Relaxed structures: Mn13Fe3

In Mn13Fe3, one Fe atom in 6 (next to 2 Fe and 10 Mn) was replaced by Ni or Zn. All runs used one cell of 32 atoms, in which the atoms and the lattice relaxed.

Mn13Fe3 (Amm2), spin-polarized, relaxed in r2SCAN+rVV10 (doubtful):
{"group": "Amm2", "cell": {"a": 7.71, "b": 7.78, "c": 7.746}, "sites": [["Fe", "2b", 0.5, 0, 0.5096], ["Fe", "4c", 0.2526, 0, 0.7554], ["Mn", "2a", 0, 0, 0.5131], ["Mn", "2a", 0, 0, 0.9992], ["Mn", "2b", 0.5, 0, 0.002], ["Mn", "4c", 0.2561, 0, 0.2606], ["Mn", "4d", 0, 0.2434, 0.758], ["Mn", "4e", 0.5, 0.2444, 0.7574], ["Mn", "8f", 0.2533, 0.2473, 0.5066]]}

Mn13Fe3 (Amm2), spin-polarized, relaxed in HSE06 (doubtful):
{"group": "Amm2", "cell": {"a": 7.436, "b": 8.46, "c": 8.445}, "sites": [["Fe", "2b", 0.5, 0, 0.5318], ["Fe", "4c", 0.2544, 0, 0.7445], ["Mn", "2a", 0, 0, 0.0053], ["Mn", "2a", 0, 0, 0.5132], ["Mn", "2b", 0.5, 0, 0.9912], ["Mn", "4c", 0.2797, 0, 0.2614], ["Mn", "4d", 0, 0.2401, 0.7552], ["Mn", "4e", 0.5, 0.2337, 0.7551], ["Mn", "8f", 0.2615, 0.2416, 0.5097]]}

Ni substituting for Fe (next to 2 Fe and 10 Mn) in Mn13Fe3 (Amm2), 1 in 6, spin-polarized, relaxed in PBEsol (doubtful):
32
Lattice="0 -7.0166 0 6.9977 0 0 0 0 6.8803" pbc="T T T"
Mn 1.762 -5.245 0.049
Mn 5.235 -5.245 0.049
Mn 0 -3.508 0.038
Fe 3.499 -3.508 0.039
Mn 1.762 -1.772 0.049
Mn 5.235 -1.772 0.049
Mn 0 0 0.052
Mn 3.499 0 0.06
Mn 0 -5.223 1.767
Mn 3.499 -5.228 1.765
Fe 1.751 -3.508 1.771
Fe 5.247 -3.508 1.771
Mn 0 -1.794 1.767
Mn 3.499 -1.789 1.765
Mn 1.756 0 1.759
Mn 5.242 0 1.759
Mn 1.752 -5.27 3.49
Mn 5.245 -5.27 3.49
Mn 0 -3.508 3.49
Mn 3.499 -3.508 3.501
Mn 1.752 -1.747 3.49
Mn 5.245 -1.747 3.49
Mn 0 0 3.481
Ni 3.499 0 3.483
Mn 0 -5.296 5.21
Mn 3.499 -5.29 5.218
Mn 1.754 -3.508 5.205
Mn 5.244 -3.508 5.205
Mn 0 -1.721 5.21
Mn 3.499 -1.727 5.218
Fe 1.755 0 5.215
Fe 5.243 0 5.215

Ni substituting for Fe (next to 2 Fe and 10 Mn) in Mn13Fe3 (Amm2), 1 in 6, spin-polarized, relaxed in r2SCAN+rVV10 (doubtful):
32
Lattice="0 -7.6499 0 7.6928 0 0 0 0 7.8485" pbc="T T T"
Mn 1.965 -5.723 0.048
Mn 5.728 -5.723 0.048
Mn 1.965 -1.927 0.048
Mn 5.728 -1.927 0.048
Mn 0 0 0
Mn 0 -3.825 0.114
Fe 3.846 -3.825 0.072
Mn 3.846 0 0.057
Mn 3.846 -5.671 1.998
Fe 1.938 -3.825 2.031
Fe 5.755 -3.825 2.031
Mn 3.846 -1.979 1.998
Mn 1.99 0 2.038
Mn 5.702 0 2.038
Mn 0 -5.701 2.056
Mn 0 -1.949 2.056
Mn 0 -3.825 3.929
Mn 3.846 -3.825 3.939
Ni 3.846 0 3.893
Mn 1.973 -5.8 3.983
Mn 5.72 -5.8 3.983
Mn 1.973 -1.85 3.983
Mn 5.72 -1.85 3.983
Mn 0 0 4.015
Mn 3.846 -5.888 5.896
Mn 0 -5.781 5.942
Mn 0 -1.869 5.942
Mn 3.846 -1.762 5.896
Mn 2.025 -3.825 5.952
Mn 5.668 -3.825 5.952
Fe 1.865 0 5.993
Fe 5.827 0 5.993

Zn substituting for Fe (next to 2 Fe and 10 Mn) in Mn13Fe3 (Amm2), 1 in 6, spin-polarized, relaxed in r2SCAN:
32
Lattice="0 -7.7352 0 7.781 0 0 0 0 7.801" pbc="T T T"
Mn 1.975 -5.786 0.047
Mn 5.806 -5.786 0.047
Fe 3.891 -3.868 0.029
Mn 1.975 -1.949 0.047
Mn 5.806 -1.949 0.047
Mn 3.891 0 0.039
Mn 0 -3.868 0.113
Mn 0 -5.768 2.034
Mn 3.891 -5.698 1.96
Fe 1.946 -3.868 2.032
Fe 5.835 -3.868 2.032
Mn 0 -1.967 2.034
Mn 3.891 -2.038 1.96
Mn 1.988 0 2.019
Mn 5.793 0 2.019
Mn 0 -3.868 3.894
Mn 3.891 -3.868 3.924
Mn 1.951 -5.805 3.956
Mn 5.83 -5.805 3.956
Mn 1.951 -1.931 3.956
Mn 5.83 -1.931 3.956
Mn 0 0 3.998
Zn 3.891 0 3.956
Mn 3.891 -5.866 5.903
Mn 0 -5.847 5.913
Mn 2.014 -3.868 5.914
Mn 5.767 -3.868 5.914
Mn 0 -1.888 5.913
Mn 3.891 -1.869 5.903
Fe 1.913 0 5.942
Fe 5.868 0 5.942
Mn 0 0 7.779

Zn substituting for Fe (next to 2 Fe and 10 Mn) in Mn13Fe3 (Amm2), 1 in 6, spin-polarized, relaxed in PBEsol (doubtful):
32
Lattice="0 -7.0695 0 7.0353 0 0 0 0 6.8774" pbc="T T T"
Mn 1.765 -5.274 0.048
Mn 5.27 -5.274 0.048
Mn 0 -3.535 0.032
Fe 3.518 -3.535 0.038
Mn 1.765 -1.796 0.048
Mn 5.27 -1.796 0.048
Mn 0 0 0.058
Mn 3.518 0 0.077
Mn 3.518 -5.236 1.743
Mn 3.518 -1.834 1.743
Mn 1.721 0 1.723
Mn 5.314 0 1.723
Mn 0 -5.241 1.754
Fe 1.752 -3.535 1.767
Fe 5.283 -3.535 1.767
Mn 0 -1.829 1.754
Mn 1.727 -5.277 3.486
Mn 5.308 -5.277 3.486
Mn 0 -3.535 3.489
Mn 3.518 -3.535 3.502
Mn 1.727 -1.793 3.486
Mn 5.308 -1.793 3.486
Mn 0 0 3.479
Zn 3.518 0 3.476
Mn 0 -5.327 5.216
Mn 3.518 -5.306 5.246
Mn 1.753 -3.535 5.209
Mn 5.282 -3.535 5.209
Mn 3.518 -1.763 5.246
Mn 0 -1.742 5.216
Fe 1.739 0 5.24
Fe 5.296 0 5.24

Zn substituting for Fe (next to 2 Fe and 10 Mn) in Mn13Fe3 (Amm2), 1 in 6, spin-polarized, relaxed in r2SCAN+rVV10:
32
Lattice="0 -7.6874 0 7.7565 0 0 0 0 7.7742" pbc="T T T"
Mn 1.969 -5.75 0.047
Mn 5.788 -5.75 0.047
Fe 3.878 -3.844 0.028
Mn 1.969 -1.937 0.047
Mn 5.788 -1.937 0.047
Mn 3.878 0 0.04
Mn 0 -3.844 0.112
Mn 0 -5.732 2.026
Mn 3.878 -5.666 1.952
Fe 1.94 -3.844 2.025
Fe 5.817 -3.844 2.025
Mn 0 -1.956 2.026
Mn 3.878 -2.021 1.952
Mn 1.98 0 2.013
Mn 5.776 0 2.013
Mn 1.946 -5.769 3.943
Mn 5.811 -5.769 3.943
Mn 0 -3.844 3.884
Mn 3.878 -3.844 3.912
Mn 1.946 -1.918 3.943
Mn 5.811 -1.918 3.943
Zn 3.878 0 3.941
Mn 0 0 3.983
Mn 0 -5.809 5.892
Mn 3.878 -5.829 5.883
Mn 2.006 -3.844 5.893
Mn 5.751 -3.844 5.893
Mn 0 -1.878 5.892
Mn 3.878 -1.859 5.883
Fe 1.909 0 5.921
Fe 5.848 0 5.921
Mn 0 0 7.756

Zn substituting for Fe (next to 2 Fe and 10 Mn) in Mn13Fe3 (Amm2), 1 in 6, spin-polarized, relaxed in HSE06 (doubtful: it relaxed to a cell whose proportions differ from the given one's by over 8%):
32
Lattice="0 -8.1621 0 7.7087 0 0 0 0 8.378" pbc="T T T"
Mn 1.995 -6.077 0.05
Mn 5.714 -6.077 0.05
Fe 3.854 -4.081 0.032
Mn 1.995 -2.085 0.05
Mn 5.714 -2.085 0.05
Mn 0 0 0.01
Mn 0 -4.081 0.143
Mn 3.854 -5.928 2.12
Mn 3.854 -2.234 2.12
Mn 0 -6.03 2.167
Fe 1.922 -4.081 2.189
Fe 5.787 -4.081 2.189
Mn 0 -2.132 2.167
Mn 2.056 0 2.156
Mn 5.653 0 2.156
Mn 1.967 -6.143 4.242
Mn 5.742 -6.143 4.242
Mn 0 -4.081 4.189
Mn 3.854 -4.081 4.169
Mn 1.967 -2.02 4.242
Mn 5.742 -2.02 4.242
Mn 0 0 4.317
Zn 3.854 0 4.327
Mn 3.854 -6.235 6.334
Mn 3.854 -1.927 6.334
Mn 0 -6.235 6.353
Mn 2.028 -4.081 6.371
Mn 5.681 -4.081 6.371
Mn 0 -1.927 6.353
Fe 1.906 0 6.37
Fe 5.803 0 6.37
Mn 3.854 0 8.332
